Relaxed structures from a DFT study of interstitial Ni in HfO2 (P42/nmc)

They can include metastable forms and reference structures, such as a clean host or a free molecule. Learned potentials proposed many of the starting structures, and made any amorphous part.

A periodic cell (Hf48NiO96, charge +2, atomic moments summing to 1.9 μB), relaxed in r2SCAN:
145
Lattice="0 -7.1528 10.4038 7.1528 -10.7293 0 7.1528 10.7293 0" pbc="T T T"
O 8.055 -6.125 0.227
O 4.431 -2.792 0.227
O 7.96 0.894 0.238
O 11.7 0.891 0.239
O 4.447 4.6 0.225
O 8.068 7.926 0.222
O 4.569 -6.346 0.263
O 7.905 -2.596 0.314
O 11.746 -2.596 0.31
O 7.936 4.382 0.263
O 1.174 0.905 0.494
O 4.176 0.902 0.492
Hf 7.997 -7.862 1.217
Hf 0.849 -1.062 1.215
Hf 4.518 -1.056 1.228
Hf 4.513 2.864 1.217
Hf 4.488 -4.565 1.273
Hf 8.037 -4.369 1.304
Hf 11.635 -4.371 1.298
Hf 8.053 -0.848 1.342
Hf 11.623 -0.85 1.345
Hf 8.042 2.64 1.33
Hf 11.626 2.641 1.324
Hf 8.026 6.16 1.275
Ni 2.676 0.901 1.825
O 9.834 -7.87 2.177
O 2.678 -1.062 2.177
O 6.285 -8.112 2.297
O 2.679 -4.512 2.287
O 6.253 -4.47 2.309
O 9.837 -4.435 2.329
O 9.835 -0.86 2.34
O 6.232 -0.83 2.308
O 13.444 -0.828 2.305
O 6.226 2.609 2.293
O 9.836 2.645 2.305
O 6.261 6.253 2.31
O 0.877 -2.689 2.841
O 4.484 -2.683 2.845
O 4.483 4.468 2.85
O 4.482 -6.302 2.87
O 8.032 -6.256 2.852
O 8.04 -2.642 2.888
O 11.631 -2.639 2.887
O 8.033 0.9 2.868
O 11.636 0.892 2.869
O 8.034 4.42 2.869
O 8.228 -9.838 3.072
O 4.287 0.879 3.066
Hf 2.68 -2.738 3.84
Hf 6.313 -9.835 3.859
Hf 2.682 -6.271 3.875
Hf 6.277 -6.263 3.925
Hf 9.835 -6.216 3.86
Hf 6.239 -2.68 3.922
Hf 9.836 -2.657 3.902
Hf 13.431 -2.675 3.922
Hf 6.205 0.893 3.861
Hf 9.835 0.903 3.898
Hf 6.238 4.469 3.926
Hf 2.682 0.872 4.382
O 6.321 -11.593 4.918
O 6.35 -8.076 4.907
O 2.675 -4.498 4.875
O 6.291 -4.47 4.898
O 13.373 -4.466 4.896
O 9.826 -4.443 4.908
O 6.184 -0.87 4.918
O 9.83 -0.872 4.924
O 6.154 2.653 4.901
O 9.825 2.687 4.896
O 9.844 -7.942 4.985
O 2.675 -1.039 4.99
O 4.483 -9.821 5.441
O 8.016 0.904 5.438
O 4.513 -6.281 5.476
O 8.023 -6.224 5.464
O 11.644 -6.218 5.464
O 0.832 -2.734 5.463
O 4.521 -2.738 5.46
O 8.025 -2.643 5.471
O 11.634 -2.643 5.47
O 7.989 4.45 5.479
O 8.141 -9.848 5.657
O 4.374 0.875 5.657
Hf 8.026 -11.719 6.543
Hf 4.455 -8.062 6.501
Hf 8.029 -7.982 6.523
Hf 11.632 -7.981 6.523
Hf 0.89 -4.506 6.505
Hf 4.47 -4.507 6.505
Hf 8.046 -4.43 6.465
Hf 11.621 -4.427 6.467
Hf 4.493 -0.993 6.535
Hf 8.048 -0.856 6.487
Hf 11.617 -0.856 6.484
Hf 8.056 2.665 6.492
O 2.682 -4.49 7.447
O 6.233 -11.644 7.527
O 2.677 -8.002 7.457
O 6.247 -8.006 7.513
O 6.274 -4.498 7.502
O 9.832 -4.478 7.503
O 13.389 -4.493 7.503
O 6.276 -0.908 7.527
O 9.832 -0.897 7.501
O 6.269 2.73 7.508
O 9.839 -11.613 7.554
O 9.829 -8.057 7.558
O 4.459 -9.83 8.033
O 8.052 0.898 8.03
O 8.046 -13.395 8.053
O 8.067 -6.281 8.053
O 11.595 -6.285 8.053
O 0.89 -6.223 8.135
O 4.469 -6.234 8.134
O 4.469 -2.67 8.05
O 8.046 -2.713 8.069
O 11.616 -2.714 8.07
O 8.021 -9.823 8.16
O 4.492 0.92 8.158
Hf 6.292 -6.253 9.03
Hf 13.371 -6.256 9.028
Hf 9.831 -2.758 9.049
Hf 6.252 -13.399 9.081
Hf 2.68 -9.924 9.078
Hf 6.234 -9.835 9.102
Hf 9.835 -9.77 9.07
Hf 9.831 -6.278 9.087
Hf 2.678 -6.245 9.113
Hf 6.26 -2.673 9.084
Hf 2.681 -2.566 9.096
Hf 6.279 0.89 9.097
O 2.663 -8.127 10.005
O 2.675 -4.37 10.009
O 6.446 -15.227 10.082
O 6.227 -11.623 10.104
O 6.045 -8.004 10.087
O 6.06 -4.498 10.078
O 9.829 -4.505 10.129
O 9.831 -1.012 10.1
O 6.265 -0.896 10.102
O 6.456 2.721 10.086
O 9.831 -11.498 10.157
O 9.827 -8.022 10.174

A periodic cell (Hf48NiO96, charge +4), relaxed in r2SCAN:
145
Lattice="0 -7.1528 10.4038 7.1528 -10.7293 0 7.1528 10.7293 0" pbc="T T T"
O 4.635 -6.412 0.229
O 8.088 -6.055 0.181
O 4.393 -2.858 0.19
O 7.912 0.876 0.192
O 11.756 0.877 0.193
O 7.875 4.319 0.232
O 4.428 4.673 0.181
O 8.125 7.874 0.192
O 11.901 -2.551 0.308
O 7.773 -2.55 0.305
O 1.338 0.91 0.624
O 4.026 0.912 0.625
Hf 8 -7.793 1.153
Hf 4.487 -4.637 1.226
Hf 0.85 -1.12 1.161
Hf 4.507 -1.122 1.159
Hf 4.519 2.936 1.156
Hf 8.031 6.096 1.23
Hf 8.037 -4.309 1.28
Hf 11.631 -4.31 1.283
Hf 8.043 -0.839 1.347
Hf 11.622 -0.84 1.347
Hf 8.037 2.608 1.316
Hf 11.635 2.607 1.317
Ni 2.682 0.911 1.902
O 9.836 -7.985 2.104
O 2.679 -0.923 2.114
O 6.322 -8.179 2.239
O 6.195 2.553 2.242
O 2.683 -4.577 2.277
O 6.246 -4.469 2.284
O 9.833 -4.367 2.329
O 9.833 -0.851 2.341
O 6.189 -0.764 2.256
O 13.479 -0.763 2.258
O 9.835 2.632 2.292
O 6.27 6.259 2.286
O 4.505 -6.353 2.834
O 8.076 -6.281 2.785
O 0.928 -2.651 2.795
O 4.433 -2.646 2.794
O 8.032 0.896 2.842
O 11.635 0.893 2.841
O 8.014 4.377 2.836
O 4.441 4.45 2.787
O 8.018 -2.593 2.856
O 11.648 -2.594 2.857
O 8.366 -9.832 3.095
O 4.149 0.894 3.096
Hf 6.318 -9.836 3.831
Hf 2.683 -6.308 3.821
Hf 6.197 0.892 3.832
Hf 6.307 -6.251 3.893
Hf 9.834 -6.163 3.905
Hf 2.682 -2.812 3.883
Hf 6.209 -2.684 3.882
Hf 13.458 -2.684 3.885
Hf 9.834 -2.612 3.878
Hf 9.835 0.909 3.865
Hf 6.211 4.476 3.895
Hf 2.68 0.854 4.52
O 6.456 -8.063 4.835
O 6.062 2.663 4.84
O 6.392 -11.613 4.869
O 2.68 -4.564 4.865
O 6.327 -4.461 4.861
O 13.34 -4.461 4.862
O 9.833 -4.39 4.894
O 6.114 -0.886 4.867
O 9.833 -0.824 4.932
O 9.833 2.665 4.892
O 9.834 -7.924 4.973
O 2.677 -1.091 5.008
O 4.583 -9.811 5.389
O 4.566 -6.306 5.445
O 8.064 -6.183 5.41
O 11.604 -6.186 5.411
O 0.854 -2.791 5.418
O 4.503 -2.793 5.416
O 8.028 -2.604 5.427
O 11.638 -2.606 5.426
O 7.929 0.914 5.391
O 7.944 4.425 5.446
O 8.114 -9.865 5.665
O 4.397 0.864 5.668
Hf 8.049 -4.388 6.425
Hf 11.619 -4.39 6.423
Hf 8.017 -11.769 6.508
Hf 4.443 -8.069 6.484
Hf 8.023 -7.953 6.478
Hf 11.642 -7.954 6.482
Hf 4.467 -4.551 6.494
Hf 0.894 -4.55 6.493
Hf 4.498 -1.042 6.506
Hf 8.055 -0.839 6.469
Hf 11.618 -0.837 6.465
Hf 8.064 2.659 6.481
O 2.677 -7.939 7.43
O 2.681 -4.565 7.413
O 6.236 -11.654 7.497
O 9.831 -8.084 7.519
O 6.244 -7.97 7.463
O 6.286 -4.512 7.469
O 9.834 -4.451 7.471
O 13.381 -4.511 7.469
O 6.277 -0.922 7.496
O 9.836 -0.917 7.496
O 6.269 2.76 7.465
O 9.834 -11.568 7.551
O 8.068 -13.399 8.006
O 4.439 -9.826 7.982
O 8.104 -6.291 7.995
O 11.563 -6.291 7.996
O 4.448 -2.673 8.004
O 8.039 -2.716 8.035
O 11.628 -2.718 8.033
O 8.076 0.904 7.984
O 7.993 -9.795 8.147
O 0.889 -6.221 8.141
O 4.471 -6.224 8.142
O 4.519 0.941 8.151
Hf 6.265 -13.404 9.037
Hf 9.832 -9.743 8.975
Hf 6.327 -6.257 8.958
Hf 13.34 -6.254 8.96
Hf 9.835 -2.81 8.992
Hf 6.251 -2.674 9.039
Hf 2.682 -9.978 9.082
Hf 6.216 -9.84 9.069
Hf 9.833 -6.302 9.065
Hf 2.68 -6.237 9.075
Hf 2.681 -2.495 9.1
Hf 6.297 0.89 9.07
O 6.571 -15.252 10.021
O 2.689 -8.149 9.967
O 5.902 -7.974 10.01
O 5.944 -4.525 10.021
O 2.677 -4.329 9.964
O 6.615 2.758 10.011
O 6.204 -11.636 10.064
O 9.831 -4.538 10.117
O 9.834 -1.097 10.098
O 6.311 -0.906 10.064
O 9.835 -11.4 10.171
O 9.836 -8.04 10.175

A periodic cell (Hf48NiO96), relaxed in r2SCAN:
145
Lattice="0 -7.1528 10.4038 7.1528 -10.7293 0 7.1528 10.7293 0" pbc="T T T"
O 4.506 -2.721 0.243
O 4.471 -6.252 0.265
O 8.05 -6.246 0.27
O 8.054 -2.666 0.289
O 11.604 -2.671 0.291
O 0.795 0.899 0.336
O 4.559 0.924 0.337
O 8.04 0.902 0.272
O 11.621 0.903 0.273
O 4.483 4.496 0.272
O 8.051 4.487 0.268
O 8.07 8.056 0.253
Ni 2.657 0.625 0.972
Hf 8.046 -8.011 1.304
Hf 4.469 -4.489 1.285
Hf 8.038 -4.466 1.292
Hf 11.62 -4.459 1.304
Hf 0.765 -0.966 1.346
Hf 4.565 -0.979 1.281
Hf 8.057 -0.883 1.284
Hf 11.584 -0.884 1.279
Hf 4.465 2.728 1.313
Hf 8.039 2.697 1.281
Hf 11.625 2.69 1.288
Hf 8.043 6.259 1.276
O 2.682 -0.968 2.235
O 6.255 -8.005 2.316
O 9.829 -7.826 2.34
O 9.827 -4.453 2.303
O 2.678 -4.391 2.283
O 6.248 -4.43 2.296
O 9.825 -0.855 2.311
O 6.296 -0.841 2.337
O 6.261 2.738 2.314
O 9.829 2.733 2.27
O 6.265 6.308 2.295
O 13.333 -0.85 2.36
O 8.041 -9.803 2.931
O 4.458 -6.207 2.857
O 8.013 -6.175 2.893
O 8.049 -2.656 2.882
O 11.601 -2.67 2.887
O 0.849 -2.615 2.876
O 4.502 -2.623 2.863
O 4.459 0.969 2.929
O 8.045 0.957 2.868
O 11.606 0.963 2.869
O 8.053 4.528 2.86
O 4.495 4.557 2.896
Hf 6.231 -9.792 3.903
Hf 2.678 -6.225 3.884
Hf 6.238 -6.215 3.887
Hf 9.829 -6.221 3.882
Hf 9.824 -2.654 3.9
Hf 2.681 -2.641 3.853
Hf 6.271 -2.637 3.903
Hf 13.376 -2.644 3.914
Hf 6.262 0.938 3.896
Hf 9.824 0.932 3.879
Hf 2.677 0.952 3.925
Hf 6.276 4.509 3.888
O 6.255 -11.581 4.923
O 6.242 -8.001 4.914
O 9.83 -8.004 4.929
O 2.683 -4.426 4.865
O 6.25 -4.429 4.904
O 9.832 -4.423 4.914
O 13.417 -4.436 4.908
O 2.681 -0.852 4.876
O 9.837 -0.861 4.902
O 6.26 -0.849 4.913
O 6.273 2.726 4.916
O 9.832 2.715 4.856
O 4.476 -9.802 5.46
O 8.043 -9.791 5.508
O 4.465 -6.22 5.456
O 8.043 -6.222 5.486
O 11.621 -6.225 5.489
O 0.896 -2.641 5.467
O 4.47 -2.638 5.462
O 8.039 -2.643 5.477
O 11.638 -2.648 5.48
O 4.473 0.938 5.507
O 8.051 0.928 5.465
O 8.056 4.51 5.461
Hf 8.052 -11.588 6.488
Hf 4.504 -8.014 6.467
Hf 8.057 -8.005 6.506
Hf 11.624 -8.005 6.507
Hf 0.886 -4.425 6.469
Hf 4.502 -4.427 6.465
Hf 8.061 -4.433 6.487
Hf 11.626 -4.438 6.491
Hf 4.479 -0.859 6.49
Hf 8.055 -0.854 6.486
Hf 11.635 -0.853 6.489
Hf 8.033 2.716 6.471
O 2.693 -7.951 7.408
O 6.267 -11.591 7.508
O 9.842 -11.588 7.49
O 6.273 -8.033 7.516
O 9.84 -8.013 7.523
O 2.694 -4.47 7.451
O 6.28 -4.404 7.495
O 9.841 -4.445 7.507
O 13.411 -4.426 7.499
O 9.842 -0.854 7.495
O 6.268 -0.85 7.503
O 6.258 2.702 7.52
O 4.476 -9.809 8.049
O 4.536 -6.207 8.041
O 8.059 -13.395 8.066
O 8.059 -9.818 8.097
O 0.863 -6.225 8.059
O 8.051 -6.229 8.085
O 11.632 -6.232 8.088
O 4.477 -2.653 8.067
O 8.061 -2.638 8.075
O 11.626 -2.647 8.075
O 4.473 0.916 8.098
O 8.063 0.941 8.059
Hf 2.709 -6.227 8.914
Hf 6.268 -13.409 9.08
Hf 2.695 -9.857 9.072
Hf 6.261 -9.845 9.079
Hf 9.841 -9.829 9.105
Hf 13.413 -6.255 9.113
Hf 6.281 -6.248 9.114
Hf 9.842 -6.245 9.093
Hf 2.691 -2.656 9.084
Hf 6.269 -2.666 9.082
Hf 9.843 -2.678 9.087
Hf 6.273 0.901 9.075
O 2.798 -8.04 9.938
O 2.688 -4.443 10.047
O 6.239 -15.184 10.1
O 6.289 -11.627 10.096
O 9.832 -11.614 10.105
O 6.256 -8.055 10.12
O 13.403 -8.059 10.136
O 9.836 -8.031 10.117
O 9.832 -4.462 10.094
O 6.293 -4.445 10.095
O 6.27 -0.873 10.098
O 9.837 -0.897 10.1

A periodic cell (Hf48NiO96, charge -2), relaxed in r2SCAN:
145
Lattice="0 -7.1528 10.4038 7.1528 -10.7293 0 7.1528 10.7293 0" pbc="T T T"
O 7.72 -9.942 0.151
O 4.49 -2.96 0.175
O 7.949 -6.529 0.292
O 4.238 -6.292 0.31
O 11.385 -2.743 0.337
O 4.698 0.755 0.321
O 7.884 0.818 0.317
O 4.445 4.492 0.272
O 7.855 4.492 0.346
O 7.86 8.171 0.28
O 7.932 -2.831 0.375
O 11.224 0.876 0.41
Hf 8.076 -4.732 1.25
Hf 4.634 -1.202 1.151
Hf 11.672 -4.499 1.336
Hf 8.053 -1.011 1.296
Hf 11.637 -0.938 1.287
Hf 8.031 2.643 1.258
Hf 11.679 2.63 1.337
Hf 4.489 2.657 1.269
Hf 8.058 6.318 1.257
Hf 8.308 -8.315 1.357
Hf 4.537 -4.605 1.389
Hf 1.033 -0.847 1.404
Ni 3.128 0.661 1.646
O 6.344 -8.065 2.275
O 9.92 -7.5 2.3
O 6.318 -4.523 2.314
O 2.702 -4.409 2.261
O 9.834 -4.364 2.302
O 2.86 -1.213 2.276
O 6.23 -0.816 2.327
O 9.821 -0.832 2.317
O 13.419 -0.791 2.263
O 6.272 2.788 2.337
O 9.805 2.793 2.277
O 6.294 6.491 2.279
O 4.594 -2.797 2.849
O 4.502 -6.251 2.91
O 0.932 -2.575 2.918
O 11.641 -2.552 2.905
O 8.042 0.993 2.885
O 11.598 1.01 2.911
O 8.047 4.633 2.9
O 8.028 -9.811 3.001
O 8.067 -6.081 2.984
O 8.038 -2.516 2.963
O 4.442 1.183 3.046
O 4.583 4.766 2.955
Hf 6.21 -9.777 3.899
Hf 2.676 -6.265 3.873
Hf 6.316 -6.209 3.919
Hf 9.916 -6.147 3.885
Hf 2.766 -2.663 3.864
Hf 13.455 -2.657 3.887
Hf 9.862 -2.637 3.858
Hf 9.81 0.895 3.891
Hf 6.278 0.96 3.884
Hf 6.325 4.483 3.933
Hf 6.296 -2.625 3.956
Hf 2.666 0.992 4.096
O 6.247 -11.564 4.91
O 6.221 -8.013 4.922
O 2.633 -4.466 4.863
O 6.16 -4.433 4.922
O 9.795 -4.367 4.941
O 13.434 -4.433 4.901
O 2.641 -0.872 4.899
O 9.803 -0.883 4.915
O 6.144 -0.818 4.916
O 6.232 2.707 4.942
O 9.76 2.692 4.887
O 9.764 -7.903 4.97
O 4.429 -9.806 5.476
O 4.389 -6.248 5.519
O 7.93 -6.185 5.54
O 11.596 -6.206 5.515
O 11.647 -2.653 5.488
O 0.854 -2.645 5.49
O 4.407 -2.646 5.468
O 7.899 -2.643 5.541
O 8.011 0.893 5.471
O 8.025 4.476 5.482
O 8.054 -9.77 5.561
O 4.343 0.959 5.595
Hf 8.048 -11.589 6.487
Hf 4.484 -8.014 6.519
Hf 8.036 -7.95 6.54
Hf 0.924 -4.433 6.454
Hf 4.474 -4.441 6.478
Hf 11.602 -4.414 6.515
Hf 4.467 -0.859 6.525
Hf 8.03 -0.864 6.524
Hf 11.654 -0.857 6.472
Hf 8.076 2.695 6.484
Hf 11.579 -7.967 6.559
Hf 8.015 -4.423 6.558
O 2.696 -4.336 7.437
O 6.266 -11.651 7.51
O 9.815 -11.66 7.507
O 2.691 -8.177 7.486
O 6.248 -7.955 7.51
O 6.22 -4.501 7.532
O 13.427 -4.548 7.489
O 9.821 -4.388 7.504
O 9.85 -0.892 7.476
O 6.25 -0.839 7.512
O 6.268 2.723 7.497
O 9.802 -8.061 7.56
O 4.527 -9.888 8.045
O 8.018 -13.476 8.079
O 8.027 -9.897 8.125
O 0.986 -6.3 8.054
O 4.39 -6.301 8.141
O 11.547 -6.279 8.11
O 8.042 -6.243 8.109
O 8.006 -2.664 8.112
O 11.63 -2.711 8.096
O 4.5 -2.643 8.071
O 4.434 0.857 8.141
O 8.025 0.884 8.065
Hf 2.705 -9.926 8.991
Hf 13.446 -6.318 8.997
Hf 2.696 -2.751 9.025
Hf 6.275 -13.586 9.099
Hf 6.288 -10.067 9.13
Hf 9.812 -9.928 9.148
Hf 6.226 -6.343 9.13
Hf 9.823 -2.729 9.101
Hf 6.255 0.899 9.105
Hf 9.797 -6.33 9.175
Hf 6.245 -2.689 9.164
Hf 2.676 -6.379 9.266
O 5.866 -15.314 10.027
O 12.969 -8.05 9.996
O 9.538 -4.483 10.046
O 9.555 -0.901 10.033
O 6.29 -11.838 10.134
O 9.644 -11.75 10.085
O 2.779 -8.225 10.091
O 6.238 -8.237 10.066
O 9.602 -8.138 10.113
O 2.718 -4.508 10.052
O 6.192 -4.493 10.099
O 6.161 -0.859 10.114

A periodic cell (Hf48NiO96, charge -1, atomic moments summing to 0.8 μB), relaxed in r2SCAN:
145
Lattice="0 -7.1528 10.4038 7.1528 -10.7293 0 7.1528 10.7293 0" pbc="T T T"
O 4.468 -2.888 0.182
O 0.626 0.782 0.173
O 7.969 8.063 0.247
O 8.018 -6.412 0.306
O 4.364 -6.303 0.287
O 8.019 -2.761 0.34
O 11.485 -2.746 0.326
O 7.95 0.83 0.311
O 11.484 0.867 0.307
O 4.417 4.455 0.253
O 7.97 4.455 0.305
O 4.64 0.817 0.358
Hf 4.619 -1.151 1.181
Hf 8.19 -8.249 1.279
Hf 4.527 -4.577 1.338
Hf 8.08 -4.624 1.284
Hf 11.67 -4.524 1.3
Hf 8.094 -0.97 1.318
Hf 0.971 -0.922 1.314
Hf 11.671 -0.946 1.281
Hf 8.083 2.644 1.275
Hf 11.708 2.633 1.314
Hf 4.507 2.694 1.335
Hf 8.082 6.26 1.283
Ni 3.082 0.657 1.684
O 2.765 -1.201 2.227
O 6.354 -8.027 2.296
O 9.83 -7.652 2.333
O 2.723 -4.45 2.282
O 6.292 -4.451 2.292
O 9.876 -4.398 2.31
O 13.453 -0.857 2.287
O 6.257 -0.805 2.326
O 9.872 -0.843 2.316
O 6.319 2.73 2.329
O 9.866 2.718 2.285
O 6.289 6.325 2.293
O 8.075 -9.807 2.939
O 4.513 -6.246 2.893
O 0.912 -2.692 2.887
O 4.562 -2.717 2.85
O 8.062 -2.555 2.936
O 11.664 -2.6 2.903
O 8.085 0.943 2.885
O 11.663 0.963 2.879
O 8.086 4.541 2.883
O 4.556 4.583 2.882
O 8.056 -6.016 2.991
O 4.442 1.193 3.068
Hf 6.275 -9.788 3.896
Hf 2.714 -6.249 3.885
Hf 6.304 -6.202 3.932
Hf 9.903 -6.164 3.864
Hf 2.744 -2.658 3.864
Hf 13.462 -2.652 3.895
Hf 6.295 -2.618 3.931
Hf 9.884 -2.642 3.873
Hf 9.874 0.912 3.876
Hf 6.313 0.96 3.872
Hf 6.327 4.501 3.901
Hf 2.663 1.019 4.127
O 6.262 -11.577 4.904
O 6.217 -8.02 4.917
O 2.651 -4.458 4.881
O 6.142 -4.409 4.91
O 9.775 -4.386 4.936
O 13.418 -4.438 4.901
O 2.616 -0.867 4.879
O 9.797 -0.874 4.91
O 6.14 -0.813 4.916
O 6.222 2.719 4.928
O 9.79 2.695 4.883
O 9.742 -7.881 4.996
O 4.425 -9.816 5.465
O 8.04 -9.77 5.539
O 4.408 -6.241 5.513
O 11.591 -6.194 5.476
O 0.857 -2.656 5.488
O 11.613 -2.65 5.487
O 4.385 -2.634 5.471
O 7.908 -2.633 5.519
O 7.986 0.914 5.465
O 8.018 4.486 5.471
O 7.883 -6.186 5.559
O 4.303 0.965 5.613
Hf 8.033 -11.596 6.491
Hf 4.461 -8.022 6.499
Hf 11.574 -7.948 6.539
Hf 0.882 -4.443 6.473
Hf 4.451 -4.423 6.476
Hf 8.008 -4.406 6.536
Hf 11.588 -4.419 6.505
Hf 4.446 -0.855 6.526
Hf 11.607 -0.857 6.485
Hf 8.014 -0.845 6.499
Hf 8.021 2.708 6.478
Hf 8.015 -7.955 6.552
O 9.801 -11.653 7.506
O 6.24 -11.628 7.498
O 2.658 -8.08 7.467
O 6.228 -8.035 7.527
O 6.215 -4.461 7.524
O 13.39 -4.496 7.493
O 2.666 -4.446 7.483
O 9.804 -4.432 7.51
O 6.237 -0.879 7.513
O 9.809 -0.881 7.486
O 6.229 2.708 7.503
O 9.8 -8.044 7.565
O 4.462 -9.881 8.047
O 8.014 -13.454 8.082
O 8.028 -9.88 8.113
O 0.89 -6.285 8.055
O 4.433 -6.297 8.127
O 8.018 -6.271 8.127
O 11.556 -6.267 8.078
O 4.455 -2.677 8.07
O 8.013 -2.686 8.1
O 11.599 -2.691 8.091
O 4.431 0.843 8.146
O 8.008 0.887 8.053
Hf 2.659 -9.921 9.04
Hf 6.244 -13.513 9.089
Hf 6.249 -9.983 9.081
Hf 2.65 -6.344 9.104
Hf 9.801 -6.326 9.142
Hf 13.387 -6.325 9.064
Hf 2.663 -2.749 9.078
Hf 6.231 -2.725 9.115
Hf 9.801 -2.739 9.109
Hf 6.234 0.845 9.094
Hf 9.8 -9.905 9.151
Hf 6.219 -6.326 9.156
O 2.737 -8.143 10.043
O 6.076 -15.26 10.075
O 6.295 -11.748 10.11
O 9.723 -11.712 10.1
O 6.219 -8.19 10.093
O 9.731 -8.102 10.14
O 13.159 -8.112 10.055
O 2.664 -4.547 10.073
O 6.224 -4.489 10.113
O 9.685 -4.511 10.088
O 6.19 -0.916 10.114
O 9.68 -0.933 10.072

A periodic cell (Hf48NiO96, charge +1, atomic moments summing to 1 μB), relaxed in r2SCAN:
145
Lattice="0 -7.1528 10.4038 7.1528 -10.7293 0 7.1528 10.7293 0" pbc="T T T"
O 7.842 -6.07 0.235
O 7.876 7.902 0.238
O 4.373 -6.255 0.294
O 11.537 -2.671 0.306
O 4.244 -2.629 0.304
O 7.839 -2.595 0.332
O 7.918 0.903 0.266
O 11.606 0.905 0.282
O 7.878 4.395 0.288
O 4.24 4.459 0.306
O 7.759 -9.816 0.408
O 3.998 0.912 0.462
Hf 7.93 -7.857 1.166
Hf 0.779 -1.039 1.183
Hf 11.622 -4.458 1.284
Hf 4.477 -4.45 1.264
Hf 11.63 -0.885 1.3
Hf 8.109 -0.847 1.345
Hf 8.11 2.653 1.337
Hf 11.646 2.7 1.3
Hf 8.042 6.168 1.319
Hf 8.057 -4.358 1.356
Hf 4.539 -0.927 1.382
Hf 4.53 2.756 1.362
Ni 2.437 0.905 1.724
O 9.754 -7.884 2.179
O 2.614 -1.045 2.188
O 6.254 -8.065 2.343
O 9.845 -4.506 2.335
O 2.685 -4.448 2.304
O 6.228 -4.342 2.284
O 6.317 -0.872 2.344
O 9.87 -0.904 2.343
O 13.386 -0.897 2.34
O 6.307 2.66 2.328
O 9.874 2.694 2.322
O 6.232 6.138 2.296
O 7.989 -6.194 2.846
O 0.836 -2.747 2.835
O 4.509 -6.234 2.888
O 8.097 -2.686 2.914
O 11.644 -2.73 2.886
O 4.48 -2.592 2.913
O 8.113 0.901 2.87
O 11.646 0.892 2.883
O 4.478 4.369 2.915
O 8.09 4.462 2.888
O 4.503 0.868 3.002
O 8.147 -9.88 3.053
Hf 2.637 -2.717 3.825
Hf 6.292 -9.843 3.863
Hf 2.722 -6.251 3.898
Hf 6.267 -6.303 3.949
Hf 9.792 -6.248 3.854
Hf 6.273 -2.696 3.932
Hf 9.873 -2.684 3.929
Hf 13.408 -2.656 3.923
Hf 6.328 0.891 3.911
Hf 9.892 0.903 3.935
Hf 6.271 4.481 3.918
Hf 2.754 0.865 4.19
O 6.325 -11.599 4.93
O 6.347 -8.1 4.943
O 9.908 -7.99 4.93
O 2.763 -4.463 4.888
O 6.356 -4.498 4.895
O 9.864 -4.483 4.921
O 13.435 -4.453 4.904
O 6.315 -0.871 4.937
O 9.864 -0.893 4.93
O 6.273 2.666 4.935
O 9.901 2.704 4.904
O 2.773 -1.006 4.953
O 0.909 -2.701 5.442
O 4.472 -9.834 5.483
O 4.548 -6.272 5.505
O 8.083 -6.279 5.47
O 11.721 -6.235 5.505
O 4.636 -2.718 5.518
O 8.082 -2.677 5.503
O 11.649 -2.661 5.481
O 8.1 0.915 5.465
O 8.054 4.477 5.478
O 8.218 -9.859 5.618
O 4.45 0.879 5.583
Hf 8.034 -11.689 6.522
Hf 4.443 -8.062 6.517
Hf 8.058 -8.047 6.542
Hf 11.65 -8.009 6.515
Hf 0.861 -4.477 6.503
Hf 4.461 -4.482 6.51
Hf 8.063 -4.473 6.474
Hf 11.634 -4.461 6.495
Hf 4.473 -0.949 6.538
Hf 8.037 -0.872 6.49
Hf 11.6 -0.882 6.516
Hf 8.014 2.693 6.508
O 6.249 -11.595 7.511
O 9.823 -11.618 7.548
O 9.868 -8.052 7.541
O 2.661 -7.991 7.473
O 6.253 -7.999 7.536
O 2.666 -4.507 7.455
O 6.277 -4.511 7.518
O 9.852 -4.475 7.518
O 13.396 -4.416 7.518
O 6.268 -0.938 7.533
O 9.821 -0.891 7.523
O 6.254 2.658 7.54
O 8.022 -13.367 8.042
O 8.021 0.868 8.041
O 4.43 -9.789 8.078
O 8.083 -6.274 8.061
O 11.633 -6.256 8.095
O 0.825 -6.238 8.082
O 4.434 -2.703 8.092
O 8.034 -2.725 8.1
O 11.592 -2.646 8.072
O 4.463 0.852 8.12
O 8.015 -9.755 8.166
O 4.449 -6.242 8.152
Hf 6.304 -6.243 9.03
Hf 6.233 -13.322 9.069
Hf 2.64 -9.862 9.099
Hf 9.847 -9.799 9.091
Hf 6.22 -9.747 9.117
Hf 9.866 -6.253 9.088
Hf 2.636 -6.239 9.059
Hf 6.248 -2.727 9.086
Hf 9.832 -2.702 9.085
Hf 2.651 -2.61 9.106
Hf 6.252 0.83 9.084
Hf 13.41 -6.251 9.16
O 2.285 -8.058 9.97
O 2.289 -4.416 9.965
O 6.183 -15.121 10.105
O 5.998 -11.535 10.057
O 9.703 -11.55 10.141
O 13.345 -8.1 10.115
O 9.764 -8.018 10.149
O 5.973 -7.949 10.13
O 5.973 -4.525 10.111
O 9.761 -4.488 10.128
O 6.061 -0.965 10.092
O 9.706 -0.939 10.109
